Relaxed structures: Pb2Sn2SSe3

In Pb2Sn2SSe3, one Se atom in 12 (site 2 of 3) was replaced by As or Bi. All runs used one cell of 32 atoms, in which the atoms and the lattice relaxed.

Pb2Sn2SSe3 (P4mm), relaxed in r2SCAN (VASP):
{"group": "P4mm", "cell": {"a": 4.28, "c": 12.223}, "sites": [["Pb", "1a", 0, 0, 0.7579], ["Pb", "1b", 0.5, 0.5, 0.5025], ["S", "1a", 0, 0, 0.4843], ["Se", "1a", 0, 0, 0.9974], ["Se", "1b", 0.5, 0.5, 0.2429], ["Se", "1b", 0.5, 0.5, 0.7435], ["Sn", "1a", 0, 0, 0.2628], ["Sn", "1b", 0.5, 0.5, 0.0087]]}

Pb2Sn2SSe3 (P4mm), relaxed in PBEsol (VASP):
{"group": "P4mm", "cell": {"a": 4.222, "c": 11.971}, "sites": [["Pb", "1a", 0, 0, 0.7493], ["Pb", "1b", 0.5, 0.5, 0.5], ["S", "1a", 0, 0, 0.4913], ["Se", "1a", 0, 0, 0.0009], ["Se", "1b", 0.5, 0.5, 0.2468], ["Se", "1b", 0.5, 0.5, 0.7521], ["Sn", "1a", 0, 0, 0.2579], ["Sn", "1b", 0.5, 0.5, 0.0017]]}

As substituting for Se (site 2 of 3) in Pb2Sn2SSe3 (P4mm), 1 in 12, relaxed in r2SCAN (VASP):
{"group": "I4mm", "cell": {"a": 8.508, "c": 24.455}, "sites": [["As", "2a", 0, 0, 0.9978], ["Pb", "2a", 0, 0, 0.1164], ["Pb", "2a", 0, 0, 0.6193], ["Pb", "4b", 0, 0.5, 0.121], ["Pb", "8c", 0.249, 0.249, 0.749], ["S", "2a", 0, 0, 0.2608], ["S", "2a", 0, 0, 0.758], ["S", "4b", 0, 0.5, 0.2589], ["Se", "2a", 0, 0, 0.5006], ["Se", "4b", 0, 0.5, 0.0012], ["Se", "8c", 0.2498, 0.2498, 0.8777], ["Se", "8c", 0.2499, 0.2499, 0.1275], ["Sn", "2a", 0, 0, 0.3702], ["Sn", "2a", 0, 0, 0.8732], ["Sn", "4b", 0, 0.5, 0.3686], ["Sn", "8c", 0.2441, 0.2441, 0.9969]]}

As substituting for Se (site 2 of 3) in Pb2Sn2SSe3 (P4mm), 1 in 12, relaxed in PBEsol (VASP):
{"group": "I4mm", "cell": {"a": 8.416, "c": 23.932}, "sites": [["As", "2a", 0, 0, 0.9979], ["Pb", "2a", 0, 0, 0.122], ["Pb", "2a", 0, 0, 0.6253], ["Pb", "4b", 0, 0.5, 0.1257], ["Pb", "8c", 0.2493, 0.2493, 0.7502], ["S", "2a", 0, 0, 0.2556], ["S", "2a", 0, 0, 0.7514], ["S", "4b", 0, 0.5, 0.2543], ["Se", "2a", 0, 0, 0.4985], ["Se", "4b", 0, 0.5, 0.4993], ["Se", "8c", 0.2499, 0.2499, 0.1236], ["Se", "8c", 0.25, 0.25, 0.3761], ["Sn", "2a", 0, 0, 0.3729], ["Sn", "2a", 0, 0, 0.8775], ["Sn", "4b", 0, 0.5, 0.3714], ["Sn", "8c", 0.2454, 0.2454, 0.9994]]}

Bi substituting for Se (site 2 of 3) in Pb2Sn2SSe3 (P4mm), 1 in 12, spin-polarized, relaxed in r2SCAN (VASP):
{"group": "I4mm", "cell": {"a": 8.567, "c": 24.675}, "sites": [["Bi", "2a", 0, 0, 0.0011], ["Pb", "2a", 0, 0, 0.1275], ["Pb", "2a", 0, 0, 0.6246], ["Pb", "4b", 0, 0.5, 0.1191], ["Pb", "8c", 0.2484, 0.2484, 0.7484], ["S", "2a", 0, 0, 0.2609], ["S", "2a", 0, 0, 0.7543], ["S", "4b", 0, 0.5, 0.2584], ["Se", "2a", 0, 0, 0.5019], ["Se", "4b", 0, 0.5, 0.0004], ["Se", "8c", 0.2495, 0.2495, 0.6302], ["Se", "8c", 0.2496, 0.2496, 0.3785], ["Sn", "2a", 0, 0, 0.368], ["Sn", "2a", 0, 0, 0.8697], ["Sn", "4b", 0, 0.5, 0.3673], ["Sn", "8c", 0.2446, 0.2446, 0.4934]]}

Bi substituting for Se (site 2 of 3) in Pb2Sn2SSe3 (P4mm), 1 in 12, spin-polarized, relaxed in PBEsol (VASP):
{"group": "I4mm", "cell": {"a": 8.464, "c": 24.079}, "sites": [["Bi", "2a", 0, 0, 0.9987], ["Pb", "2a", 0, 0, 0.1297], ["Pb", "2a", 0, 0, 0.6281], ["Pb", "4b", 0, 0.5, 0.1244], ["Pb", "8c", 0.2495, 0.2495, 0.7503], ["S", "2a", 0, 0, 0.2572], ["S", "2a", 0, 0, 0.7494], ["S", "4b", 0, 0.5, 0.2544], ["Se", "2a", 0, 0, 0.4993], ["Se", "4b", 0, 0.5, 0.4992], ["Se", "8c", 0.2497, 0.2497, 0.3758], ["Se", "8c", 0.2498, 0.2498, 0.624], ["Sn", "2a", 0, 0, 0.3707], ["Sn", "2a", 0, 0, 0.8705], ["Sn", "4b", 0, 0.5, 0.3709], ["Sn", "8c", 0.2441, 0.2441, 0.4996]]}
